Relaxed structures: Bi6TeO12

In Bi6TeO12, one Bi atom in 12 was replaced by Zr or Sb. All runs used one cell of 38 atoms, in which the atoms and the lattice relaxed.

Bi6TeO12 (R-3), relaxed in HSE06:
{"group": "R-3", "cell": {"a": 10.581, "c": 9.315}, "sites": [["Bi", "18f", 0.0452, 0.2309, 0.6601], ["O", "18f", 0.0379, 0.1957, 0.3875], ["O", "18f", 0.0402, 0.1678, 0.8846], ["Te", "3a", 0, 0, 0]]}

Bi6TeO12 (R-3), relaxed in r2SCAN:
{"group": "R-3", "cell": {"a": 10.5, "c": 9.342}, "sites": [["Bi", "18f", 0.0459, 0.2361, 0.6573], ["O", "18f", 0.0386, 0.2, 0.3895], ["O", "18f", 0.0413, 0.1704, 0.8846], ["Te", "3a", 0, 0, 0]]}

Zr substituting for Bi in Bi6TeO12 (R-3), 1 in 12, spin-polarized, relaxed in HSE06:
38
Lattice="5.166 -2.8528 6.1738 -5.2048 -2.9836 6.1444 -0.0928 -6.3103 -6.38" pbc="T T T"
O -1.293 -7.678 -2.698
O 1.806 -6.501 -2.652
O -0.801 -4.454 -2.699
O -2.001 -5.83 -0.738
O 0.976 -4.631 -0.667
O 0.578 -7.917 -0.582
Zr -0.976 -4.131 -0.331
Bi -1.527 -7.874 -0.239
Bi 2.085 -6.459 -0.207
Te -5.16 -9.162 -0.146
O 3.516 -8.726 0.874
O -4.156 -7.954 0.905
O 0.679 -1.368 1.216
O -0.658 -4.512 1.707
O -1.243 -7.177 1.865
O 1.426 -6.364 1.864
Bi -0.835 -10.129 2.783
Bi 2.837 -8.737 2.938
Te -0.14 -5.993 2.891
Bi -2.968 -3.519 2.935
Bi 3.69 -4.804 3.016
Bi -3.854 -7.408 3.064
Bi 0.825 -1.992 3.255
O 0.334 -7.501 4.002
O -1.739 -5.619 3.963
O 0.891 -4.803 3.976
O -0.398 -10.369 4.877
O -3.482 -3.289 5.073
O 4.003 -5.107 5.151
Bi 0.619 -8.131 6.044
Bi -2.276 -5.541 6.075
Bi 1.453 -4.36 6.144
O -1.308 -7.384 6.526
O 1.978 -6.417 6.501
O -0.657 -4.289 6.534
O 1.23 -4.483 8.545
O 0.597 -7.759 8.749
O -1.786 -5.639 9.108

Zr substituting for Bi in Bi6TeO12 (R-3), 1 in 12, spin-polarized, relaxed in PBEsol:
38
Lattice="5.1514 -2.9598 6.3004 -5.1211 -2.9545 6.2775 -0.0106 -5.8731 -6.2692" pbc="T T T"
O -1.298 -7.381 -2.5
O 1.892 -6.188 -2.548
O -0.706 -3.957 -2.413
O 0.692 -7.726 -0.496
O -1.72 -5.433 -0.463
O 1.148 -4.306 -0.493
Bi 2.26 -6.233 -0.16
Bi -1.449 -7.578 -0.096
Zr -0.755 -3.647 -0.119
Te -0.031 -0.086 0.008
O 0.354 -1.91 1.028
O 3.383 -8.562 1.174
O -4.107 -7.639 1.173
O 1.595 -6.232 2.042
O -0.488 -4.305 1.952
O -1.122 -7.059 2.111
Bi -0.804 -9.616 3.033
Bi 3.62 -4.782 3.028
Bi -2.776 -3.346 3.049
Te 0.012 -5.837 3.113
Bi 0.797 -2.24 3.245
Bi 2.835 -8.425 3.337
Bi -3.671 -7.038 3.277
O 1.133 -4.616 4.138
O 0.528 -7.347 4.244
O -1.557 -5.406 4.192
O -0.622 -10.366 5.156
O -3.485 -3.362 5.193
O 4.028 -4.614 5.254
Bi -2.242 -5.467 6.406
Bi 0.887 -7.982 6.45
Bi 1.56 -4.099 6.477
O -1.176 -7.36 6.741
O 2.27 -6.232 6.816
O -0.649 -4.038 6.905
O 0.698 -7.699 8.764
O 1.3 -4.385 8.827
O -1.969 -5.568 8.866

Zr substituting for Bi in Bi6TeO12 (R-3), 1 in 12, spin-polarized, relaxed in r2SCAN:
38
Lattice="5.1531 -2.862 6.2001 -5.1736 -2.9583 6.1715 -0.0722 -6.2196 -6.373" pbc="T T T"
O -1.299 -7.625 -2.664
O -0.787 -4.357 -2.657
O 1.849 -6.441 -2.637
O -1.969 -5.751 -0.709
O 0.615 -7.891 -0.584
O 1.022 -4.548 -0.642
Zr -0.944 -4.043 -0.308
Bi -1.517 -7.838 -0.247
Bi 2.147 -6.41 -0.206
Te -5.143 -9.085 -0.132
O 3.476 -8.663 0.905
O -4.139 -7.863 0.935
O 0.641 -1.418 1.198
O -0.611 -4.443 1.745
O -1.24 -7.122 1.899
O 1.458 -6.347 1.894
Bi -0.826 -9.961 2.814
Te -0.113 -5.952 2.93
Bi -2.899 -3.471 2.938
Bi 2.802 -8.658 3.001
Bi 3.656 -4.801 3.015
Bi -3.791 -7.296 3.101
Bi 0.833 -2.045 3.264
O 0.349 -7.478 4.041
O -1.716 -5.559 4.006
O 0.944 -4.766 4.013
O -0.393 -10.262 4.925
O -3.445 -3.268 5.104
O 4.024 -5.004 5.179
Bi 0.668 -8.105 6.127
Bi -2.281 -5.498 6.15
Bi 1.496 -4.272 6.214
O -1.296 -7.369 6.584
O 2.047 -6.36 6.573
O -0.647 -4.211 6.583
O 1.261 -4.418 8.584
O 0.624 -7.732 8.759
O -1.814 -5.586 9.077

Sb substituting for Bi in Bi6TeO12 (R-3), 1 in 12, relaxed in HSE06:
38
Lattice="5.2082 -3.0469 6.1595 -5.3356 -3.1216 6.2245 -0.0018 -6.1904 -6.2029" pbc="T T T"
O -1.243 -7.617 -2.603
O 1.825 -6.529 -2.576
O -0.655 -4.37 -2.625
O 0.62 -8.056 -0.506
O -1.792 -5.828 -0.471
O 1.097 -4.805 -0.443
Bi -1.474 -7.929 -0.089
Bi 2.165 -6.647 -0.058
Sb -0.734 -4.216 -0.008
O 3.644 -8.793 1.026
O -4.229 -8.057 1.093
O 0.506 -1.432 1.081
O -1.147 -7.412 2.012
O 1.511 -6.615 2.035
O -0.527 -4.71 1.959
Bi -0.846 -10.215 3.018
Bi -3.138 -3.524 3.026
Bi 2.995 -8.79 3.105
Te -0.062 -6.232 3.088
Bi 3.779 -4.75 3.054
Bi 0.716 -2.088 3.128
Bi -3.912 -7.586 3.186
O -1.62 -5.842 4.146
O 1.025 -5.038 4.141
O 0.391 -7.765 4.167
O -0.58 -10.727 5.121
O 4.087 -4.086 5.076
O -3.774 -3.409 5.134
Te -0.117 -12.289 6.176
Bi 1.366 -4.493 6.229
Bi 0.608 -8.327 6.258
Bi -2.274 -5.765 6.253
O -0.739 -4.341 6.629
O -1.357 -7.66 6.678
O 1.643 -6.534 6.752
O -1.927 -5.82 8.728
O 0.527 -8.008 8.841
O 1.123 -4.693 8.77

Sb substituting for Bi in Bi6TeO12 (R-3), 1 in 12, relaxed in PBEsol:
38
Lattice="5.0616 -2.9852 6.1975 -5.2008 -3.0696 6.2719 -0.0039 -6.0365 -6.2259" pbc="T T T"
O -1.287 -7.562 -2.564
O 1.866 -6.392 -2.517
O -0.696 -4.146 -2.537
O 0.642 -7.988 -0.559
O -1.833 -5.678 -0.523
O 1.115 -4.584 -0.471
Bi -1.52 -7.867 -0.132
Bi 2.224 -6.495 -0.109
Sb -0.778 -4.015 -0.093
O 3.478 -8.607 1.059
O -4.085 -7.833 1.127
O 0.556 -1.467 1.082
O -0.569 -4.548 1.955
O -1.177 -7.308 2.051
O 1.526 -6.471 2.07
Bi -0.882 -9.876 3.001
Bi 3.604 -4.766 3.015
Bi -2.921 -3.465 2.979
Te -0.079 -6.081 3.111
Bi 2.775 -8.599 3.215
Bi 0.752 -2.17 3.221
Bi -3.749 -7.314 3.287
O 0.392 -7.636 4.202
O -1.663 -5.686 4.169
O 1.02 -4.849 4.16
O 3.919 -4.035 5.103
O -0.6 -10.439 5.195
O -3.606 -3.365 5.18
Te -0.127 -12.037 6.242
Bi 1.408 -4.291 6.331
Bi 0.632 -8.255 6.368
Bi -2.362 -5.632 6.385
O -0.785 -4.143 6.747
O -1.401 -7.613 6.79
O 1.686 -6.407 6.848
O -1.986 -5.7 8.734
O 0.558 -7.971 8.844
O 1.163 -4.489 8.783

Sb substituting for Bi in Bi6TeO12 (R-3), 1 in 12, relaxed in r2SCAN:
38
Lattice="5.1116 -3.01 6.152 -5.3155 -3.1243 6.2635 0.002 -6.1372 -6.2093" pbc="T T T"
O -1.266 -7.607 -2.595
O -0.676 -4.28 -2.622
O 1.812 -6.491 -2.539
O 0.607 -8.051 -0.51
O -1.805 -5.768 -0.5
O 1.079 -4.723 -0.443
Bi -1.516 -7.916 -0.107
Bi 2.169 -6.599 -0.083
Sb -0.765 -4.138 -0.024
O 3.549 -8.71 1.02
O -4.19 -8.013 1.134
O 0.517 -1.453 1.081
O -1.201 -7.362 2.021
O 1.477 -6.57 2.047
O -0.566 -4.643 1.959
Bi -0.909 -10.091 3.018
Bi 3.681 -4.752 3.019
Bi -3.076 -3.529 3.027
Bi 2.865 -8.706 3.132
Te -0.102 -6.18 3.098
Bi -3.885 -7.507 3.249
Bi 0.712 -2.134 3.159
O 0.343 -7.729 4.179
O -1.663 -5.775 4.156
O 0.998 -4.982 4.154
O 3.975 -4.036 5.057
O -0.642 -10.624 5.154
O -3.743 -3.425 5.173
Te -0.187 -12.209 6.204
Bi 0.562 -8.321 6.293
Bi -2.354 -5.717 6.309
Bi 1.34 -4.42 6.27
O -1.425 -7.66 6.707
O -0.801 -4.257 6.659
O 1.576 -6.497 6.804
O -1.984 -5.78 8.715
O 1.078 -4.62 8.79
O 0.48 -8.019 8.86
